Relaxed structures: Cd6S3SeTe2

Biaxial strain was applied to Cd6S3SeTe2 in the (11-20) plane. Positive strain is tensile. Indices refer to the conventional cell of the ordered crystal (P3m1). The atoms and the rest of the lattice relaxed, so that the only stress is the imposed one.

Cd6S3SeTe2 (P3m1), +1% biaxial strain in the (11-20) plane, relaxed in LDA (Quantum ESPRESSO):
{"group": "Cm", "cell": {"a": 7.447, "b": 4.21, "c": 21.148, "beta": 90.0}, "sites": [["Cd", "2a", 0.1662, 0.5, 0.1551], ["Cd", "2a", 0.1673, 0.5, 0.5085], ["Cd", "2a", 0.1677, 0.5, 0.8496], ["Cd", "2a", 0.333, 0, 0.3202], ["Cd", "2a", 0.3331, 0, 0.0026], ["Cd", "2a", 0.3336, 0, 0.6608], ["S", "2a", 0.1637, 0.5, 0.0363], ["S", "2a", 0.3365, 0, 0.5428], ["S", "2a", 0.3369, 0, 0.8834], ["Se", "2a", 0.3359, 0, 0.1973], ["Te", "2a", 0.1628, 0.5, 0.3763], ["Te", "2a", 0.1632, 0.5, 0.7172]]}

Cd6S3SeTe2 (P3m1), +2% biaxial strain in the (11-20) plane, relaxed in LDA (Quantum ESPRESSO):
{"group": "Cm", "cell": {"a": 7.52, "b": 4.166, "c": 21.357, "beta": 90.0}, "sites": [["Cd", "2a", 0.1656, 0.5, 0.155], ["Cd", "2a", 0.1674, 0.5, 0.508], ["Cd", "2a", 0.1687, 0.5, 0.849], ["Cd", "2a", 0.3328, 0, 0.32], ["Cd", "2a", 0.3331, 0, 0.0022], ["Cd", "2a", 0.3341, 0, 0.6606], ["S", "2a", 0.1613, 0.5, 0.0369], ["S", "2a", 0.3388, 0, 0.5432], ["S", "2a", 0.3402, 0, 0.8838], ["Se", "2a", 0.3381, 0, 0.1978], ["Te", "2a", 0.1594, 0.5, 0.3764], ["Te", "2a", 0.1605, 0.5, 0.7172]]}

Cd6S3SeTe2 (P3m1), +3% biaxial strain in the (11-20) plane, relaxed in LDA (Quantum ESPRESSO):
{"group": "Cm", "cell": {"a": 7.594, "b": 4.126, "c": 21.567, "beta": 90.0}, "sites": [["Cd", "2a", 0.1649, 0.5, 0.1548], ["Cd", "2a", 0.1673, 0.5, 0.5076], ["Cd", "2a", 0.169, 0.5, 0.8484], ["Cd", "2a", 0.3331, 0, 0.0018], ["Cd", "2a", 0.3333, 0, 0.3199], ["Cd", "2a", 0.3348, 0, 0.6604], ["S", "2a", 0.1593, 0.5, 0.0374], ["S", "2a", 0.3407, 0, 0.5436], ["S", "2a", 0.3425, 0, 0.8841], ["Se", "2a", 0.3399, 0, 0.1982], ["Te", "2a", 0.1569, 0.5, 0.3766], ["Te", "2a", 0.1583, 0.5, 0.7173]]}

Cd6S3SeTe2 (P3m1), +3% biaxial strain in the (11-20) plane, other dimensions held, relaxed in LDA (Quantum ESPRESSO):
{"group": "Cm", "cell": {"a": 7.594, "b": 4.257, "c": 21.567, "beta": 90.0}, "sites": [["Cd", "2a", 0.1661, 0.5, 0.1554], ["Cd", "2a", 0.1673, 0.5, 0.508], ["Cd", "2a", 0.168, 0.5, 0.8489], ["Cd", "2a", 0.3327, 0, 0.0022], ["Cd", "2a", 0.3334, 0, 0.3205], ["Cd", "2a", 0.334, 0, 0.661], ["S", "2a", 0.163, 0.5, 0.037], ["S", "2a", 0.3369, 0, 0.5433], ["S", "2a", 0.3375, 0, 0.8837], ["Se", "2a", 0.3366, 0, 0.1977], ["Te", "2a", 0.162, 0.5, 0.3757], ["Te", "2a", 0.1625, 0.5, 0.7165]]}
